Relaxed structures: AlHfNbO6

One point defect at a time was put into AlHfNbO6: Nb vacancy; Nb-on-Hf antisite. The perfect cell has 36 atoms. Its lattice was held, and the atoms relaxed.

AlHfNbO6 (P42nm), relaxed in HSE06:
{"group": "P4_2nm", "cell": {"a": 4.657, "c": 9.113}, "sites": [["Al", "2a", 0, 0, 0.1657], ["Hf", "2a", 0, 0, 0.4965], ["Nb", "2a", 0, 0, 0.8314], ["O", "4c", 0.1855, 0.1855, 0.0053], ["O", "4c", 0.1972, 0.1972, 0.3221], ["O", "4c", 0.2029, 0.2029, 0.6758]]}

AlHfNbO6 (P42nm), relaxed in PBEsol:
{"group": "P4_2nm", "cell": {"a": 4.66, "c": 9.11}, "sites": [["Al", "2a", 0, 0, 0.6657], ["Hf", "2a", 0, 0, 0.9965], ["Nb", "2a", 0, 0, 0.3318], ["O", "4c", 0.1865, 0.8135, 0.5057], ["O", "4c", 0.197, 0.803, 0.8223], ["O", "4c", 0.2037, 0.7963, 0.1751]]}

AlHfNbO6 (P42nm), relaxed in r2SCAN:
{"group": "P4_2nm", "cell": {"a": 4.661, "c": 9.13}, "sites": [["Al", "2a", 0, 0, 0.6658], ["Hf", "2a", 0, 0, 0.9967], ["Nb", "2a", 0, 0, 0.3317], ["O", "4c", 0.1862, 0.8138, 0.506], ["O", "4c", 0.1966, 0.8034, 0.822], ["O", "4c", 0.204, 0.796, 0.1749]]}

AlHfNbO6 (P42nm), relaxed in r2SCAN+rVV10:
{"group": "P4_2nm", "cell": {"a": 4.649, "c": 9.121}, "sites": [["Al", "2a", 0, 0, 0.1658], ["Hf", "2a", 0, 0, 0.4969], ["Nb", "2a", 0, 0, 0.8318], ["O", "4c", 0.1863, 0.1863, 0.0061], ["O", "4c", 0.1967, 0.1967, 0.3219], ["O", "4c", 0.2045, 0.2045, 0.6748]]}

A neutral Nb vacancy in AlHfNbO6 (P42nm), 36-atom cell, spin-polarized, relaxed in PBEsol:
35
Lattice="-4.6596 4.6596 0 -4.6596 -4.6596 0 4.6596 0 9.1096" pbc="T T T"
O -3.321 -3.1 0.035
O -1.526 -1.352 0.032
O -5.771 -1.861 0.232
O -2.828 1.031 0.278
O -5.593 0.915 1.397
O -3.717 3.725 1.398
Al -2.314 -2.343 1.539
Al -2.376 2.37 1.518
O -3.673 -0.96 1.733
O -0.983 0.977 1.982
O -3.168 -3.312 2.924
O -1.33 -1.503 2.923
O -6.157 -1.315 2.944
Nb 0.193 -0.201 2.947
Nb -4.775 0.126 2.969
O -3.352 1.522 2.951
O -3.824 -0.824 4.55
O -5.557 0.898 4.545
Hf -2.228 2.237 4.527
O 0.951 -0.922 4.608
O -0.806 0.803 4.639
Hf -2.393 -2.269 4.668
O -1.295 -1.234 5.94
Al -4.696 0.049 5.94
O 1.248 1.324 5.968
Al 0.076 -0.051 6.065
O -3.224 1.347 6.133
O -1.333 3.223 6.135
O -1.026 -3.647 7.174
O 0.979 -0.969 7.393
O -4.145 -0.497 7.627
O -0.871 0.859 7.605
Nb -2.237 2.256 7.617
Hf 0.124 -0.237 9.044
Hf -0.593 -4.061 9.089

A neutral Nb vacancy in AlHfNbO6 (P42nm), 36-atom cell, spin-polarized, relaxed in r2SCAN:
35
Lattice="-4.6614 4.6614 0 -4.6614 -4.6614 0 4.6614 0 9.13" pbc="T T T"
Hf -5.217 -4.07 0.016
O -3.334 -3.071 0.038
O -1.499 -1.356 0.032
O -5.877 -1.9 0.195
O -2.894 0.993 0.319
O -5.627 0.893 1.397
O -3.71 3.738 1.419
Al -2.318 -2.322 1.519
Al -2.378 2.367 1.556
O -3.668 -0.915 1.703
O -0.997 0.955 1.978
O -3.169 -3.286 2.922
O -1.315 -1.527 2.92
O -6.137 -1.331 2.955
Nb 0.202 -0.178 2.963
Nb -4.788 0.134 2.95
O -3.366 1.532 2.973
Hf -2.237 2.239 4.547
Hf -2.369 -2.245 4.555
O 0.993 -0.881 4.612
O -3.826 -0.847 4.575
O -5.566 0.895 4.578
O -0.825 0.786 4.672
O -1.325 -1.154 5.945
Al -4.683 0.06 5.94
Al 0.112 -0.043 6.054
O 1.284 1.378 6.06
O -3.222 1.343 6.16
O -1.305 3.211 6.159
O -0.986 -3.71 7.235
O 0.97 -0.946 7.4
O -4.079 -0.536 7.62
O -0.872 0.874 7.633
Nb -2.206 2.271 7.628
Hf -0.002 -0.348 9.045

A neutral Nb vacancy in AlHfNbO6 (P42nm), 36-atom cell, spin-polarized, relaxed in r2SCAN+rVV10:
35
Lattice="-4.6491 4.6491 0 -4.6491 -4.6491 0 4.6491 0 9.1207" pbc="T T T"
Hf -5.201 -4.07 0.023
O -3.324 -3.065 0.038
O -1.493 -1.356 0.033
O -5.864 -1.896 0.189
O -2.886 0.986 0.317
O -5.614 0.892 1.385
O -3.712 3.738 1.399
Al -2.309 -2.318 1.517
Al -2.382 2.368 1.545
O -3.657 -0.914 1.705
O -0.998 0.957 1.984
O -3.157 -3.28 2.92
O -1.307 -1.528 2.918
O -6.134 -1.317 2.943
Nb -4.78 0.139 2.948
Nb 0.203 -0.177 2.964
O -3.368 1.542 2.966
Hf -2.228 2.236 4.539
Hf -2.359 -2.234 4.556
O 0.994 -0.872 4.618
O -3.822 -0.846 4.564
O -5.556 0.891 4.577
O -0.828 0.776 4.665
O -1.324 -1.152 5.948
Al -4.672 0.056 5.938
Al 0.109 -0.035 6.057
O -3.214 1.335 6.149
O 1.299 1.374 6.069
O -1.295 3.202 6.15
O -0.985 -3.702 7.233
O 0.975 -0.947 7.392
O -4.058 -0.545 7.614
O -0.859 0.871 7.616
Nb -2.204 2.263 7.618
Hf 0.002 -0.347 9.036

A neutral Nb-on-Hf antisite in AlHfNbO6 (P42nm), 36-atom cell, spin-polarized, relaxed in HSE06:
36
Lattice="-4.6567 4.6567 0 -4.6567 -4.6567 0 4.6567 0 9.113" pbc="T T T"
O -3.191 -3.191 0.063
O -6.119 -1.463 0.056
O -1.466 -1.466 0.063
O -3.194 1.463 0.056
Al -2.328 2.328 1.495
Al -2.328 -2.328 1.564
O -3.714 -0.943 1.611
O -5.6 0.943 1.611
O -0.937 0.937 1.606
O -3.72 3.72 1.606
O -6.063 -1.406 2.939
O -3.251 1.406 2.939
O -3.221 -3.221 3.015
O -1.435 -1.435 3.015
Nb -4.657 0 2.997
Nb 0 0 3.039
Hf -2.328 2.328 4.525
Nb -2.328 -2.328 4.642
O -3.765 -0.892 4.613
O 0.873 -0.873 4.582
O -5.548 0.892 4.613
O -0.873 0.873 4.582
O -1.342 -1.342 6.035
Al 0 0 6.035
O 1.342 1.342 6.035
Al -4.657 0 6.069
O -3.274 1.383 6.163
O -1.383 3.274 6.163
O -0.923 -3.733 7.472
O -3.733 -0.923 7.472
O 0.919 -0.919 7.479
O -0.919 0.919 7.479
Nb -2.328 -2.328 7.554
Nb -2.328 2.328 7.587
Hf -4.657 0 9.085
Hf 0 0 9.055

A neutral Nb-on-Hf antisite in AlHfNbO6 (P42nm), 36-atom cell, spin-polarized, relaxed in PBEsol:
36
Lattice="-4.6596 4.6596 0 -4.6596 -4.6596 0 4.6596 0 9.1096" pbc="T T T"
O -3.198 -3.198 0.065
O -6.119 -1.46 0.056
O -1.461 -1.461 0.065
O -3.2 1.46 0.056
Al -2.33 2.33 1.497
Al -2.33 -2.33 1.556
O -3.712 -0.948 1.601
O -5.607 0.948 1.601
O -0.942 0.942 1.597
O -3.717 3.717 1.597
O -6.068 -1.408 2.94
O -3.251 1.408 2.94
O -3.224 -3.224 3.007
O -1.436 -1.436 3.007
Nb -4.66 0 2.998
Nb 0 0 3.041
Hf -2.33 2.33 4.525
Nb -2.33 -2.33 4.628
O -3.765 -0.895 4.612
O 0.877 -0.877 4.587
O -5.555 0.895 4.612
O -0.877 0.877 4.587
O -1.341 -1.341 6.048
Al 0 0 6.04
O 1.341 1.341 6.048
Al -4.66 0 6.066
O -3.28 1.379 6.152
O -1.379 3.28 6.152
O -0.923 -3.737 7.473
O -3.737 -0.923 7.473
O 0.919 -0.919 7.48
O -0.919 0.919 7.48
Nb -2.33 -2.33 7.554
Nb -2.33 2.33 7.587
Hf -4.66 0 9.083
Hf 0 0 9.053

A neutral Nb-on-Hf antisite in AlHfNbO6 (P42nm), 36-atom cell, spin-polarized, relaxed in r2SCAN:
36
Lattice="-4.6614 4.6614 0 -4.6614 -4.6614 0 4.6614 0 9.13" pbc="T T T"
O -3.198 -3.198 0.068
O -6.122 -1.461 0.064
O -1.464 -1.464 0.068
O -3.201 1.461 0.064
Al -2.331 2.331 1.501
Al -2.331 -2.331 1.56
O -3.712 -0.949 1.605
O -5.611 0.949 1.605
O -0.944 0.944 1.6
O -3.717 3.717 1.6
O -6.072 -1.411 2.944
O -3.251 1.411 2.944
O -3.224 -3.224 3.008
O -1.437 -1.437 3.008
Nb -4.661 0 3.003
Nb 0 0 3.045
Hf -2.331 2.331 4.536
Nb -2.331 -2.331 4.642
O -3.769 -0.892 4.627
O 0.876 -0.876 4.598
O -5.554 0.892 4.627
O -0.876 0.876 4.598
O -1.338 -1.338 6.058
Al -4.661 0 6.082
Al 0 0 6.051
O 1.338 1.338 6.058
O -3.283 1.379 6.165
O -1.379 3.283 6.165
O -0.921 -3.74 7.488
O -3.74 -0.921 7.488
O 0.917 -0.917 7.494
O -0.917 0.917 7.494
Nb -2.331 -2.331 7.573
Nb -2.331 2.331 7.603
Hf -4.661 0 9.104
Hf 0 0 9.073

A neutral Nb-on-Hf antisite in AlHfNbO6 (P42nm), 36-atom cell, spin-polarized, relaxed in r2SCAN+rVV10:
36
Lattice="-4.6491 4.6491 0 -4.6491 -4.6491 0 4.6491 0 9.1207" pbc="T T T"
O -3.19 -3.19 0.068
O -6.105 -1.456 0.067
O -1.459 -1.459 0.068
O -3.193 1.456 0.067
Al -2.325 2.325 1.501
Al -2.325 -2.325 1.559
O -3.7 -0.949 1.601
O -5.598 0.949 1.601
O -0.944 0.944 1.597
O -3.705 3.705 1.597
O -6.056 -1.407 2.941
O -3.242 1.407 2.941
O -3.216 -3.216 3.004
O -1.433 -1.433 3.004
Nb -4.649 0 3
Nb 0 0 3.042
Hf -2.325 2.325 4.533
Nb -2.325 -2.325 4.639
O -3.759 -0.89 4.622
O 0.874 -0.874 4.595
O -5.54 0.89 4.622
O -0.874 0.874 4.595
O -1.333 -1.333 6.049
Al 0 0 6.045
O 1.333 1.333 6.049
Al -4.649 0 6.076
O -3.276 1.373 6.157
O -1.373 3.276 6.157
O -0.919 -3.73 7.48
O -3.73 -0.919 7.48
O 0.915 -0.915 7.484
O -0.915 0.915 7.484
Nb -2.325 -2.325 7.568
Nb -2.325 2.325 7.596
Hf -4.649 0 9.096
Hf 0 0 9.066
